Relaxed structures: TlTaSe3

Films of TlTaSe3 with (010) faces were cut to different thicknesses. Each has the bulk's composition, and bare surfaces. The in-plane lattice was held at the bulk's, and all atoms relaxed.

The (010) surface of TlTaSe3 (Pnma), 3.6 Å film, relaxed in HSE06:
20
Lattice="15.1848 0 0 0 9.8102 0 0 0 14.8017" pbc="T T F"
Se 7.619 3.278 5.941
Se 15.158 8.183 5.941
Se 1.091 4.297 6.021
Se 6.502 9.202 6.021
Se 12.572 2.727 6.364
Se 10.205 7.632 6.364
Tl 5.241 4.877 7.092
Tl 2.351 9.782 7.092
Ta 6.899 1.496 7.288
Ta 0.693 6.401 7.288
Ta 14.491 3.41 7.514
Ta 8.286 8.315 7.514
Tl 12.833 0.028 7.709
Tl 9.944 4.934 7.709
Se 4.98 2.178 8.438
Se 2.612 7.083 8.438
Se 8.683 0.608 8.781
Se 14.094 5.513 8.781
Se 0.027 1.627 8.861
Se 7.565 6.532 8.861

The (010) surface of TlTaSe3 (Pnma), 3.6 Å film, relaxed in PBEsol:
20
Lattice="14.7172 0 0 0 9.4196 0 0 0 14.8017" pbc="T T F"
Se 7.417 3.248 5.903
Se 14.659 7.958 5.903
Se 1.178 4.055 6.098
Se 6.18 8.765 6.098
Se 12.092 2.53 6.446
Se 9.984 7.24 6.446
Tl 2.303 0.126 7.031
Tl 5.056 4.836 7.031
Ta 6.686 1.474 7.263
Ta 0.673 6.184 7.263
Ta 14.044 3.235 7.538
Ta 8.031 7.945 7.538
Tl 9.661 4.583 7.771
Tl 12.414 9.293 7.771
Se 4.734 2.18 8.356
Se 2.625 6.89 8.356
Se 8.537 0.655 8.704
Se 13.539 5.364 8.704
Se 0.058 1.462 8.899
Se 7.3 6.171 8.899

The (010) surface of TlTaSe3 (Pnma), 3.6 Å film, relaxed in r2SCAN:
20
Lattice="15.041 0 0 0 9.679 0 0 0 14.8017" pbc="T T F"
Se 7.585 3.27 5.916
Se 14.977 8.109 5.916
Se 1.118 4.221 6.044
Se 6.402 9.061 6.044
Se 12.438 2.623 6.388
Se 10.124 7.462 6.388
Tl 2.342 0.07 7.037
Tl 5.179 4.91 7.037
Ta 6.84 1.502 7.276
Ta 0.681 6.342 7.276
Ta 14.36 3.337 7.525
Ta 8.201 8.177 7.525
Tl 9.862 4.769 7.765
Tl 12.699 9.608 7.765
Se 4.917 2.217 8.414
Se 2.603 7.056 8.414
Se 8.639 0.618 8.758
Se 13.923 5.458 8.758
Se 0.064 1.57 8.886
Se 7.456 6.409 8.886

The (010) surface of TlTaSe3 (Pnma), 5.4 Å film, relaxed in HSE06:
30
Lattice="15.1848 0 0 0 9.8102 0 0 0 16.6035" pbc="T T F"
Se 14.521 2.492 4.841
Se 8.256 7.397 4.841
Tl 5.807 4.409 5.834
Tl 1.786 9.314 5.834
Se 5.748 0.188 6.34
Se 1.845 5.093 6.34
Se 8.239 2.856 6.432
Se 14.538 7.761 6.432
Ta 0.11 3.563 6.714
Ta 7.482 8.468 6.714
Se 0.834 1.778 8.302
Ta 7.049 1.848 8.302
Se 4.922 2.987 8.302
Tl 9.597 4.7 8.302
Se 13.693 4.733 8.302
Se 6.759 6.683 8.302
Ta 0.543 6.753 8.302
Se 2.67 7.892 8.302
Se 9.084 9.638 8.302
Tl 13.18 9.605 8.302
Ta 0.11 3.563 9.889
Ta 7.482 8.468 9.889
Se 8.239 2.856 10.171
Se 14.538 7.761 10.171
Se 5.748 0.188 10.264
Se 1.845 5.093 10.264
Tl 5.807 4.409 10.769
Tl 1.786 9.314 10.769
Se 14.521 2.492 11.762
Se 8.256 7.397 11.762

The (010) surface of TlTaSe3 (Pnma), 5.4 Å film, relaxed in PBEsol:
30
Lattice="14.7172 0 0 0 9.4196 0 0 0 16.6035" pbc="T T F"
Se 14.267 2.189 4.888
Se 7.808 6.899 4.888
Tl 5.592 4.3 5.82
Tl 1.767 9.01 5.82
Se 5.434 0.225 6.354
Se 8.008 2.788 6.432
Se 1.924 4.935 6.354
Se 14.068 7.498 6.432
Ta 0.204 3.393 6.744
Ta 7.155 8.103 6.744
Se 1.037 1.648 8.302
Ta 6.8 1.784 8.302
Se 4.675 2.932 8.302
Se 13.263 4.503 8.302
Tl 9.209 4.688 8.302
Se 6.322 6.358 8.302
Ta 0.559 6.494 8.302
Se 2.683 7.642 8.302
Se 8.813 9.212 8.302
Tl 12.867 9.397 8.302
Ta 0.204 3.393 9.859
Ta 7.155 8.103 9.859
Se 5.434 0.225 10.249
Se 8.008 2.788 10.172
Se 1.924 4.935 10.249
Se 14.068 7.498 10.172
Tl 5.592 4.3 10.784
Tl 1.767 9.01 10.784
Se 14.267 2.189 11.716
Se 7.808 6.899 11.716

The (010) surface of TlTaSe3 (Pnma), 5.4 Å film, relaxed in r2SCAN:
30
Lattice="15.041 0 0 0 9.679 0 0 0 16.6035" pbc="T T F"
Se 14.488 2.337 4.861
Se 8.074 7.176 4.861
Tl 5.689 4.383 5.782
Tl 1.832 9.222 5.782
Se 5.635 0.207 6.315
Se 1.886 5.047 6.315
Se 8.145 2.865 6.435
Se 14.417 7.704 6.435
Ta 0.193 3.473 6.717
Ta 7.328 8.313 6.717
Se 0.994 1.721 8.302
Ta 6.945 1.857 8.302
Se 4.823 3.006 8.302
Se 13.606 4.61 8.302
Tl 9.443 4.76 8.302
Se 6.526 6.56 8.302
Ta 0.575 6.696 8.302
Se 2.697 7.845 8.302
Se 8.955 9.45 8.302
Tl 13.118 9.6 8.302
Ta 0.193 3.473 9.886
Ta 7.328 8.313 9.886
Se 8.145 2.865 10.168
Se 14.417 7.704 10.168
Se 5.635 0.207 10.288
Se 1.886 5.047 10.288
Tl 5.689 4.383 10.821
Tl 1.832 9.222 10.821
Se 14.488 2.337 11.743
Se 8.074 7.176 11.743

The (010) surface of TlTaSe3 (Pnma), 7.2 Å film, relaxed in HSE06:
40
Lattice="15.1848 0 0 0 9.8102 0 0 0 18.4052" pbc="T T F"
Se 12.564 2.858 5.742
Se 10.213 7.763 5.742
Se 1.023 4.556 6.009
Se 6.569 9.461 6.009
Tl 4.518 4.249 6.059
Tl 3.075 9.154 6.059
Se 7.421 3.292 6.363
Se 0.171 8.197 6.363
Ta 14.296 3.608 7.13
Ta 8.481 8.513 7.13
Tl 12.471 0.071 7.323
Tl 10.306 4.976 7.323
Ta 6.65 1.584 7.781
Se 4.271 1.869 7.792
Ta 0.942 6.489 7.781
Se 3.322 6.774 7.792
Se 9.191 0.479 8.567
Se 14.94 1.778 8.569
Se 13.586 5.384 8.567
Se 7.837 6.683 8.569
Se 7.348 3.127 9.836
Se 1.599 4.427 9.839
Se 0.245 8.032 9.836
Se 5.994 9.332 9.839
Se 11.863 3.036 10.613
Ta 14.242 3.321 10.624
Se 10.914 7.941 10.613
Ta 8.535 8.227 10.624
Tl 4.879 4.834 11.082
Tl 2.714 9.739 11.082
Ta 6.704 1.298 11.276
Ta 0.889 6.203 11.276
Se 15.014 1.613 12.042
Se 7.763 6.518 12.042
Tl 12.11 0.656 12.346
Tl 10.667 5.561 12.346
Se 8.616 0.349 12.397
Se 14.161 5.254 12.397
Se 4.971 2.047 12.663
Se 2.621 6.952 12.663

The (010) surface of TlTaSe3 (Pnma), 7.2 Å film, relaxed in PBEsol:
40
Lattice="14.7172 0 0 0 9.4196 0 0 0 18.4052" pbc="T T F"
Se 12.084 2.665 5.88
Se 9.992 7.375 5.88
Se 1.009 4.455 5.987
Se 6.349 9.165 5.987
Tl 4.281 4.229 6.187
Tl 3.078 8.939 6.187
Se 7.187 3.347 6.442
Se 0.171 8.057 6.442
Ta 13.886 3.432 7.171
Ta 8.19 8.141 7.171
Tl 10.019 4.645 7.527
Tl 12.057 9.355 7.527
Ta 6.46 1.581 7.828
Ta 0.898 6.29 7.828
Se 4.065 1.88 7.93
Se 3.294 6.589 7.93
Se 8.945 0.473 8.62
Se 14.593 1.59 8.555
Se 13.131 5.183 8.62
Se 7.482 6.3 8.555
Se 1.587 4.237 9.786
Se 5.772 8.946 9.786
Se 7.235 3.12 9.851
Se 0.124 7.829 9.851
Se 11.424 2.83 10.475
Se 10.652 7.54 10.475
Ta 13.819 3.129 10.577
Ta 8.257 7.839 10.577
Tl 2.66 0.065 10.878
Tl 4.698 4.774 10.878
Ta 6.527 1.278 11.234
Ta 0.832 5.988 11.234
Se 14.546 1.363 11.963
Se 7.53 6.072 11.963
Tl 11.639 0.481 12.218
Tl 10.436 5.191 12.218
Se 8.368 0.255 12.418
Se 13.708 4.964 12.418
Se 4.725 2.045 12.526
Se 2.634 6.754 12.526

The (010) surface of TlTaSe3 (Pnma), 7.2 Å film, relaxed in r2SCAN:
40
Lattice="15.041 0 0 0 9.679 0 0 0 18.4052" pbc="T T F"
Se 12.414 2.72 5.8
Se 10.147 7.56 5.8
Se 1.026 4.516 6.003
Se 6.495 9.355 6.003
Tl 4.456 4.346 6.093
Tl 3.064 9.186 6.093
Se 7.381 3.311 6.324
Se 0.139 8.15 6.324
Ta 14.17 3.523 7.131
Ta 8.391 8.362 7.131
Tl 10.196 4.765 7.474
Tl 12.366 9.605 7.474
Ta 6.615 1.617 7.766
Se 4.229 1.957 7.836
Ta 0.906 6.456 7.766
Se 3.292 6.796 7.836
Se 9.133 0.464 8.545
Se 13.429 5.303 8.545
Se 14.869 1.715 8.583
Se 7.692 6.554 8.583
Se 7.349 3.125 9.822
Se 0.172 7.964 9.822
Se 1.612 4.376 9.86
Se 5.908 9.215 9.86
Se 11.749 2.883 10.57
Ta 14.135 3.223 10.639
Se 10.812 7.722 10.57
Ta 8.426 8.062 10.639
Tl 2.675 0.074 10.931
Tl 4.845 4.914 10.931
Ta 6.65 1.317 11.274
Ta 0.871 6.156 11.274
Se 14.902 1.529 12.081
Se 7.66 6.368 12.081
Tl 11.977 0.493 12.313
Tl 10.585 5.333 12.313
Se 8.546 0.324 12.403
Se 14.015 5.163 12.403
Se 4.894 2.119 12.605
Se 2.627 6.959 12.605
